Relaxed structures: Hg2Zn3Te5

Films of Hg2Zn3Te5 with (010) faces were cut to different thicknesses. Each has the bulk's composition, and bare surfaces. Indices refer to the conventional cell of the ordered crystal (Cm). On the cubic axes of the simpler crystal in which Zn and Hg aren't told apart, (010) is of the type {110}. The in-plane lattice was held at the bulk's, and all atoms relaxed.

Hg2Zn3Te5 (Cm), relaxed in PBEsol:
{"group": "Cm", "cell": {"a": 14.613, "b": 4.406, "c": 10.803, "beta": 119.35}, "sites": [["Hg", "2a", 0.0016, 0, 0.509], ["Hg", "2a", 0.3949, 0, 0.0878], ["Te", "2a", 0.006, 0, 0.2526], ["Te", "2a", 0.1143, 0.5, 0.673], ["Te", "2a", 0.1908, 0, 0.0509], ["Te", "2a", 0.2909, 0.5, 0.4441], ["Te", "2a", 0.3995, 0, 0.8312], ["Zn", "2a", 0.1005, 0.5, 0.9065], ["Zn", "2a", 0.1997, 0, 0.3003], ["Zn", "2a", 0.3017, 0.5, 0.6947]]}

The (010) surface of Hg2Zn3Te5 (Cm), 4.4 Å film, relaxed in HSE06:
20
Lattice="13.3934 0.0034 0 -2.9989 10.5051 0 0 0 15.203" pbc="T T F"
Te 4.16 7.899 6.113
Te 8.843 1.733 6.299
Te 2.806 3.822 6.314
Te 10.062 5.901 6.293
Te -1.706 9.918 6.291
Zn 2.454 6.255 7.214
Hg 3.89 10.457 7.179
Hg 0.954 1.987 7.305
Zn 8.402 4.122 7.267
Zn 9.857 8.327 7.262
Zn 4.66 3.073 7.941
Hg 6.151 7.241 7.898
Zn 0.206 9.373 7.936
Zn 10.65 1.004 7.989
Hg -1.307 5.202 8.024
Te 4.865 0.647 8.91
Te 6.49 4.667 8.912
Te 0.647 6.984 8.904
Te 8.003 9.076 8.889
Te 12.356 2.648 9.09

The (010) surface of Hg2Zn3Te5 (Cm), 4.4 Å film, relaxed in PBEsol:
20
Lattice="13.2477 0 0 -2.9689 10.3873 0 0 0 15.203" pbc="T T F"
Te 4.108 7.8 6.108
Te 8.753 1.724 6.297
Te 2.778 3.79 6.314
Te 9.939 5.835 6.293
Te -1.692 9.791 6.284
Zn 2.428 6.188 7.23
Hg 3.847 10.337 7.186
Hg 0.948 1.958 7.311
Zn 8.31 4.076 7.283
Zn 9.747 8.227 7.273
Zn 4.607 3.034 7.93
Hg 6.088 7.151 7.892
Zn 0.202 9.27 7.92
Zn 10.537 0.995 7.973
Hg -1.292 5.143 8.017
Te 4.8 0.642 8.91
Te 6.417 4.597 8.919
Te 0.644 6.917 8.906
Te 7.918 8.984 8.889
Te 12.216 2.606 9.095

The (010) surface of Hg2Zn3Te5 (Cm), 4.4 Å film, relaxed in r2SCAN:
20
Lattice="13.3719 0 0 -2.9968 10.4785 0 0 0 15.203" pbc="T T F"
Te 4.138 7.874 6.089
Te 8.844 1.736 6.312
Te 2.804 3.819 6.324
Te 10.023 5.889 6.292
Te -1.706 9.878 6.297
Zn 2.458 6.243 7.212
Hg 3.884 10.427 7.191
Hg 0.952 1.976 7.328
Zn 8.392 4.11 7.277
Zn 9.84 8.299 7.268
Zn 4.653 3.06 7.935
Hg 6.14 7.216 7.875
Zn 0.207 9.349 7.926
Zn 10.642 1.003 7.991
Hg -1.303 5.188 8.011
Te 4.835 0.65 8.911
Te 6.478 4.638 8.905
Te 0.66 6.975 8.891
Te 7.991 9.059 8.879
Te 12.322 2.635 9.114

The (010) surface of Hg2Zn3Te5 (Cm), 6.6 Å film, relaxed in HSE06:
30
Lattice="13.3934 0.0034 0 -2.9989 10.5051 0 0 0 17.4059" pbc="T T F"
Te 10.225 5.865 6.239
Te 4.356 7.825 6.206
Te 9.014 1.673 6.366
Te 3.075 3.78 6.362
Te -1.508 9.787 6.365
Hg 1.075 1.956 6.911
Hg 3.913 10.467 6.909
Zn 8.428 4.133 6.971
Zn 2.46 6.227 6.978
Zn 9.832 8.323 6.996
Te 4.865 0.636 8.703
Zn 10.212 1.185 8.703
Te 12.425 2.674 8.703
Zn 4.248 3.26 8.703
Te 6.552 4.685 8.703
Hg 11.536 5.388 8.703
Te 0.623 6.908 8.703
Hg 5.622 7.416 8.703
Te 7.998 9.074 8.703
Zn -0.257 9.463 8.703
Zn 8.428 4.133 10.435
Zn 2.46 6.227 10.428
Zn 9.832 8.323 10.409
Hg 1.075 1.956 10.495
Hg 3.913 10.467 10.497
Te 9.014 1.673 11.04
Te 3.075 3.78 11.044
Te -1.508 9.787 11.041
Te 10.225 5.865 11.167
Te 4.356 7.825 11.2

The (010) surface of Hg2Zn3Te5 (Cm), 6.6 Å film, relaxed in PBEsol:
30
Lattice="13.2477 0 0 -2.9689 10.3873 0 0 0 17.4059" pbc="T T F"
Te 10.106 5.803 6.243
Te 4.305 7.728 6.212
Te 8.934 1.656 6.384
Te 3.062 3.745 6.379
Te -1.489 9.654 6.384
Hg 1.081 1.927 6.962
Zn 8.354 4.082 7.022
Zn 2.445 6.155 7.029
Hg 3.871 10.347 6.957
Zn 9.726 8.219 7.052
Te 4.78 0.638 8.703
Zn 10.084 1.174 8.703
Te 12.269 2.646 8.703
Zn 4.188 3.232 8.703
Te 6.469 4.624 8.703
Hg 11.385 5.34 8.703
Te 0.601 6.837 8.703
Hg 5.54 7.328 8.703
Te 7.888 8.981 8.703
Zn -0.274 9.356 8.703
Hg 1.081 1.927 10.444
Zn 8.354 4.082 10.384
Zn 2.445 6.155 10.376
Zn 9.726 8.219 10.354
Hg 3.871 10.347 10.449
Te 8.934 1.656 11.022
Te 3.062 3.745 11.027
Te -1.489 9.654 11.022
Te 10.106 5.803 11.163
Te 4.305 7.728 11.194

The (010) surface of Hg2Zn3Te5 (Cm), 6.6 Å film, relaxed in r2SCAN:
30
Lattice="13.3719 0 0 -2.9968 10.4785 0 0 0 17.4059" pbc="T T F"
Te 10.182 5.858 6.226
Te 4.336 7.799 6.192
Te 9.013 1.676 6.377
Te 3.088 3.78 6.372
Te -1.51 9.736 6.377
Hg 1.097 1.94 6.941
Hg 3.909 10.443 6.938
Zn 8.426 4.118 6.999
Zn 2.47 6.208 7.005
Zn 9.814 8.294 7.028
Te 4.826 0.639 8.703
Zn 10.201 1.186 8.703
Te 12.394 2.673 8.703
Zn 4.245 3.257 8.703
Te 6.545 4.664 8.703
Hg 11.476 5.387 8.703
Te 0.626 6.884 8.703
Hg 5.578 7.402 8.703
Te 7.977 9.057 8.703
Zn -0.264 9.421 8.703
Zn 8.426 4.118 10.407
Zn 2.47 6.208 10.401
Zn 9.814 8.294 10.378
Hg 1.097 1.94 10.465
Hg 3.909 10.443 10.468
Te 9.013 1.676 11.029
Te 3.088 3.78 11.034
Te -1.51 9.736 11.029
Te 10.182 5.858 11.18
Te 4.336 7.799 11.214

The (010) surface of Hg2Zn3Te5 (Cm), 8.8 Å film, relaxed in HSE06:
40
Lattice="13.3934 0.0034 0 -2.9989 10.5051 0 0 0 19.6089" pbc="T T F"
Te 4.327 7.841 6.117
Te 10.164 5.869 6.17
Te 9.007 1.665 6.316
Te 3.047 3.785 6.325
Te -1.486 9.796 6.302
Hg 1.099 1.935 7.013
Hg 3.943 10.449 6.996
Zn 8.466 4.098 7.07
Zn 2.518 6.224 7.066
Zn 9.917 8.308 7.069
Hg 11.729 5.336 8.419
Hg 5.844 7.359 8.41
Zn 10.294 1.121 8.547
Zn -0.142 9.461 8.545
Zn 4.314 3.223 8.562
Te 4.935 0.629 8.776
Te 12.47 2.634 8.787
Te 6.598 4.638 8.804
Te 0.691 6.91 8.788
Te 8.104 9.058 8.778
Te 8.887 1.66 10.821
Te 2.907 3.804 10.831
Te 10.132 5.883 10.832
Te 4.274 7.885 10.822
Te -1.598 9.889 10.805
Zn 9.511 8.477 11.047
Zn 8.054 4.21 11.064
Zn 2.097 6.372 11.062
Hg 6.532 0.082 11.19
Hg 0.647 2.105 11.199
Zn 10.714 0.974 12.543
Zn 4.719 3.054 12.54
Zn 0.269 9.349 12.539
Hg -1.254 5.195 12.613
Hg 6.297 7.19 12.596
Te 6.71 4.546 13.307
Te 0.811 6.916 13.293
Te 8.245 9.039 13.284
Te 4.966 0.615 13.439
Te 12.523 2.59 13.492

The (010) surface of Hg2Zn3Te5 (Cm), 8.8 Å film, relaxed in PBEsol:
40
Lattice="13.2477 0 0 -2.9689 10.3873 0 0 0 19.6089" pbc="T T F"
Te 4.281 7.741 6.138
Te 10.043 5.803 6.186
Te 8.926 1.65 6.345
Te -1.46 9.661 6.334
Te 3.03 3.75 6.355
Hg 3.908 10.325 7.045
Hg 1.106 1.902 7.069
Zn 8.388 4.049 7.124
Zn 2.505 6.154 7.121
Zn 9.816 8.2 7.123
Hg 11.577 5.294 8.45
Hg 5.766 7.274 8.442
Zn 10.171 1.106 8.564
Zn 4.254 3.197 8.584
Zn -0.152 9.351 8.567
Te 4.859 0.631 8.79
Te 12.318 2.605 8.8
Te 6.52 4.573 8.823
Te 0.683 6.838 8.809
Te 8.011 8.963 8.795
Te 8.792 1.645 10.8
Te 2.872 3.77 10.814
Te 9.999 5.825 10.819
Te 4.21 7.798 10.809
Te -1.588 9.767 10.786
Zn 7.956 4.157 11.042
Zn 2.063 6.3 11.045
Zn 9.393 8.39 11.025
Hg 6.438 0.1 11.159
Hg 0.627 2.081 11.167
Zn 10.613 0.961 12.488
Zn 4.677 3.006 12.486
Hg 6.245 7.095 12.54
Zn 0.279 9.243 12.485
Hg -1.232 5.131 12.563
Te 6.649 4.468 13.275
Te 0.818 6.843 13.264
Te 8.17 8.943 13.254
Te 4.903 0.609 13.422
Te 12.389 2.548 13.471

The (010) surface of Hg2Zn3Te5 (Cm), 8.8 Å film, relaxed in r2SCAN:
40
Lattice="13.3719 0 0 -2.9968 10.4785 0 0 0 19.6089" pbc="T T F"
Te 4.305 7.816 6.101
Te 10.111 5.86 6.16
Te 9.008 1.666 6.337
Te 3.053 3.783 6.344
Te -1.479 9.747 6.319
Hg 3.942 10.42 7.031
Hg 1.113 1.917 7.054
Zn 8.459 4.082 7.097
Zn 2.529 6.208 7.087
Zn 9.905 8.277 7.092
Hg 11.694 5.333 8.407
Hg 5.834 7.335 8.395
Zn 10.278 1.121 8.561
Zn 4.299 3.219 8.578
Zn -0.146 9.429 8.557
Te 4.903 0.635 8.786
Te 12.439 2.628 8.804
Te 6.586 4.608 8.809
Te 0.698 6.894 8.787
Te 8.094 9.044 8.776
Te 8.882 1.655 10.822
Te 2.906 3.805 10.833
Te 10.091 5.874 10.823
Te 4.255 7.867 10.805
Te -1.598 9.847 10.799
Zn 2.094 6.361 11.047
Zn 9.486 8.458 11.031
Zn 8.038 4.189 11.052
Hg 6.506 0.094 11.201
Hg 0.646 2.096 11.214
Zn 10.713 0.969 12.522
Zn 4.718 3.038 12.517
Zn 0.275 9.321 12.512
Hg -1.245 5.181 12.578
Hg 6.301 7.156 12.555
Te 6.705 4.508 13.29
Te 0.824 6.906 13.272
Te 8.241 9.022 13.265
Te 4.923 0.621 13.449
Te 12.489 2.577 13.508
